Relaxed structures: VP4

Films of VP4 with (001) faces were cut to different thicknesses. Each has the bulk's composition, and bare surfaces. The in-plane lattice was held at the bulk's, and all atoms relaxed.

The (001) surface of VP4 (C2/c), 5.4 Å film, relaxed in r2SCAN (VASP):
10
Lattice="6.0707 -0.004 0 -2.2607 4.7302 0 0 0 16.5007" pbc="T T F"
P -0.821 4.338 6.338
P 2.212 2.901 6.565
P 0.099 2.467 6.984
V 5.389 0.301 7.242
P 2.979 0.947 7.172
P 2.234 0.844 9.329
V -0.176 1.49 9.259
P 2.852 4.055 9.517
P 0.74 3.62 9.936
P 3.773 2.184 10.163

The (001) surface of VP4 (C2/c), 5.4 Å film, relaxed in PBEsol (GPAW):
10
Lattice="6.0519 -0.0018 0 -2.252 4.712 0 0 0 16.5007" pbc="T T F"
P -0.76 4.368 6.325
P 2.285 2.952 6.672
P 0.145 2.514 7.063
V 5.426 0.348 7.223
P 3.067 0.97 7.186
P 2.13 0.817 9.315
V -0.229 1.438 9.278
P 2.8 3.985 9.438
P 0.66 3.547 9.829
P 3.705 2.131 10.176

The (001) surface of VP4 (C2/c), 8.1 Å film, relaxed in r2SCAN (VASP):
15
Lattice="6.0707 -0.004 0 -2.2607 4.7302 0 0 0 19.1975" pbc="T T F"
P 2.064 2.699 6.311
P -0.962 4.103 6.641
V 5.254 0.052 7.04
P 2.922 0.839 7.073
P 0.048 2.233 7.151
P 2.303 1.018 9.237
P 3.02 4.255 9.258
V 0.043 1.675 9.599
P 3.921 2.371 9.94
P 0.952 3.846 9.961
P 0.481 1.328 12.046
P 1.201 4.44 12.125
V 4.314 2.019 12.157
P -0.959 4.098 12.556
P 2.11 2.604 12.886

The (001) surface of VP4 (C2/c), 8.1 Å film, relaxed in PBEsol (GPAW):
15
Lattice="6.0519 -0.0018 0 -2.252 4.712 0 0 0 19.1975" pbc="T T F"
P 2.071 2.736 6.375
P -0.967 4.109 6.703
V 5.235 0.079 7.052
P 2.944 0.846 7.096
P 0.053 2.233 7.188
P 2.253 1.013 9.244
P 2.988 4.233 9.251
V 0.022 1.658 9.599
P 3.888 2.349 9.947
P 0.921 3.8 9.953
P 0.489 1.321 12.009
V 4.319 1.995 12.145
P 1.225 4.443 12.102
P -0.945 4.062 12.494
P 2.148 2.576 12.823

The (001) surface of VP4 (C2/c), 10.8 Å film, relaxed in r2SCAN (VASP):
20
Lattice="6.0707 -0.004 0 -2.2607 4.7302 0 0 0 21.8942" pbc="T T F"
P 1.94 2.682 6.33
P -1.087 4.082 6.64
V 5.142 0.014 7.01
P 2.819 0.815 7.042
P -0.081 2.205 7.126
P 2.222 1.005 9.205
P 2.976 4.209 9.234
V -0.041 1.661 9.641
P 0.877 3.824 9.895
P 3.843 2.332 9.985
P 0.511 1.255 11.909
P 1.217 4.493 11.999
V 4.395 1.926 12.253
P 2.133 2.583 12.69
P -0.883 4.108 12.66
P 4.435 1.382 14.768
P 1.535 2.772 14.852
V -0.788 3.573 14.884
P 3.181 4.236 15.254
P 2.414 0.905 15.564

The (001) surface of VP4 (C2/c), 10.8 Å film, relaxed in PBEsol (GPAW):
20
Lattice="6.0519 -0.0018 0 -2.252 4.712 0 0 0 21.8942" pbc="T T F"
P 1.963 2.742 6.401
P -1.07 4.116 6.702
V 5.141 0.07 7.047
P 2.854 0.849 7.077
P -0.058 2.233 7.182
P 2.177 1.017 9.229
P 2.952 4.208 9.246
V -0.06 1.663 9.635
P 0.852 3.798 9.903
P 3.814 2.328 10.013
P 0.528 1.247 11.881
P 1.238 4.489 11.992
V 4.402 1.912 12.26
P -0.861 4.079 12.648
P 2.165 2.559 12.666
P 4.4 1.342 14.712
P 1.488 2.726 14.817
V -0.799 3.505 14.847
P 3.16 4.172 15.192
P 2.379 0.833 15.494
